Relaxed structures: Y2Co3ZnGe4

One point defect at a time was put into Y2Co3ZnGe4: Co vacancy (5-fold site); Zn-on-Y antisite. The perfect cell has 30 atoms. Its lattice was held, and the atoms relaxed.

Y2Co3ZnGe4 (P-4m2), spin-polarized, relaxed in r2SCAN:
{"group": "P-4m2", "cell": {"a": 4.058, "c": 9.877}, "sites": [["Co", "1a", 0, 0, 0], ["Co", "2g", 0, 0.5, 0.3819], ["Ge", "1c", 0.5, 0.5, 0.5], ["Ge", "1d", 0, 0, 0.5], ["Ge", "2g", 0, 0.5, 0.1499], ["Y", "2g", 0, 0.5, 0.7401], ["Zn", "1b", 0.5, 0.5, 0]]}

Y2Co3ZnGe4 (P-4m2), spin-polarized, relaxed in PBEsol:
{"group": "P-4m2", "cell": {"a": 4.015, "c": 9.788}, "sites": [["Co", "1a", 0, 0, 0], ["Co", "2g", 0, 0.5, 0.3788], ["Ge", "1c", 0.5, 0.5, 0.5], ["Ge", "1d", 0, 0, 0.5], ["Ge", "2g", 0, 0.5, 0.1458], ["Y", "2g", 0, 0.5, 0.7407], ["Zn", "1b", 0.5, 0.5, 0]]}

A neutral Co vacancy (5-fold site) in Y2Co3ZnGe4 (P-4m2), 30-atom cell, spin-polarized, relaxed in r2SCAN:
29
Lattice="4.058 4.058 0 -8.116 4.058 0 0 0 9.8768" pbc="T T T"
Co -4.058 4.058 0.006
Zn -2.029 6.087 0.002
Ge -6.079 4.054 1.497
Ge -2.037 4.062 1.497
Ge 2.029 4.058 1.493
Y 0 2.029 2.474
Y -4.082 2.052 2.574
Y -4.034 6.064 2.574
Co -1.986 4.003 3.802
Co -6.13 4.113 3.802
Co 2.029 4.058 3.793
Ge -0.012 0.042 4.936
Ge -1.986 2.014 4.948
Ge 1.986 2.044 4.948
Ge 0.012 4.016 4.936
Ge -4.058 4.058 4.941
Ge -2.029 6.087 4.932
Co 0.041 6.036 6.099
Co -4.099 6.138 6.099
Y -6.072 4.047 7.303
Y -2.044 4.069 7.303
Y 2.029 4.058 7.32
Ge -4.061 2.046 8.402
Ge 0 2.029 8.366
Ge -4.055 6.07 8.402
Co -0.005 0.015 9.854
Zn -2.029 2.028 9.867
Zn 2.029 2.029 9.867
Co 0.005 4.043 9.854

A neutral Co vacancy (5-fold site) in Y2Co3ZnGe4 (P-4m2), 30-atom cell, spin-polarized, relaxed in PBEsol:
29
Lattice="4.015 4.015 0 -8.0301 4.015 0 0 0 9.7883" pbc="T T T"
Zn -2.008 6.023 0.004
Ge -6.02 4.012 1.442
Ge -2.01 4.018 1.442
Ge 2.008 4.015 1.43
Y -4.033 2.025 2.549
Y 0 2.008 2.456
Y -3.997 6.006 2.549
Co -1.968 3.967 3.74
Co 2.008 4.015 3.728
Co -6.062 4.063 3.74
Ge -0.012 0.069 4.919
Ge -1.939 1.992 4.928
Ge 1.939 2.023 4.928
Ge 0.012 3.946 4.919
Ge -4.015 4.015 4.898
Ge -2.008 6.023 4.891
Co 0.047 5.972 6.061
Co -4.062 6.073 6.061
Y -6.003 3.999 7.24
Y -2.027 4.031 7.24
Y 2.008 4.015 7.27
Ge 0 2.008 8.316
Ge -4.022 2.018 8.356
Ge -4.008 6.013 8.356
Zn -1.999 2.013 9.77
Zn 1.999 2.002 9.77
Co -4.015 4.015 9.786
Co 0.004 4.019 9.764
Co 4.011 4.011 9.764

A neutral Zn-on-Y antisite in Y2Co3ZnGe4 (P-4m2), 30-atom cell, spin-polarized, relaxed in r2SCAN:
30
Lattice="4.058 4.058 0 -8.116 4.058 0 0 0 9.8768" pbc="T T T"
Zn -2.095 2.039 0.018
Zn -6.079 6.08 0.049
Co -4.087 8.051 0.017
Co -0.001 4.067 0.055
Ge -6.105 4.046 1.49
Ge -2.119 4.092 1.455
Ge 2.115 4.107 1.503
Zn -0.006 3.063 2.468
Y -4.064 2.067 2.592
Y -4.091 6.095 2.607
Co -6.124 4.023 3.777
Co -1.98 3.978 3.762
Co 1.947 3.96 3.797
Ge -1.983 1.956 4.926
Ge -4.057 4.046 4.924
Ge 4.013 4.067 4.932
Ge -2.038 6.037 4.931
Ge -0.027 3.975 5.044
Ge -6.148 6.017 4.979
Co -4.069 6.067 6.088
Co 0.009 6.07 6.066
Co -0.021 1.965 6.222
Y -6.108 4.004 7.311
Y -2.055 4.018 7.32
Y 2.026 4.013 7.332
Ge -4.07 6.03 8.384
Ge -0.024 6.04 8.357
Ge -0.011 2.014 8.49
Co -4.09 4.004 9.852
Zn -2.021 6.09 9.87

A neutral Zn-on-Y antisite in Y2Co3ZnGe4 (P-4m2), 30-atom cell, spin-polarized, relaxed in PBEsol:
30
Lattice="4.015 4.015 0 -8.0301 4.015 0 0 0 9.7883" pbc="T T T"
Zn -2.048 2.008 0.002
Co -4.108 4.017 0.004
Co -4.003 7.982 0.018
Zn 2.007 2.028 0.053
Co 0.036 3.966 0.063
Ge -2.103 4.07 1.352
Ge -6.09 4.036 1.489
Ge 2.162 4.094 1.465
Zn 0.017 2.901 2.372
Y -4.032 2.03 2.541
Y -4.032 6.003 2.588
Co -1.929 3.922 3.649
Co 1.908 3.922 3.729
Co -6.05 3.977 3.758
Ge -1.991 1.947 4.877
Ge 1.946 1.95 4.935
Ge -3.974 3.977 4.873
Ge 3.955 4.007 4.891
Ge -2.007 5.945 4.886
Ge -0.037 3.957 5.001
Co -4.024 5.982 6.057
Co -0.004 6.009 6.083
Co -0.037 1.951 6.17
Y -6.036 3.969 7.241
Y -2.035 3.973 7.304
Y 1.987 3.985 7.268
Ge -4.036 5.992 8.342
Ge -0.006 1.964 8.426
Ge -0.033 5.983 8.369
Zn -2.035 6.105 9.784
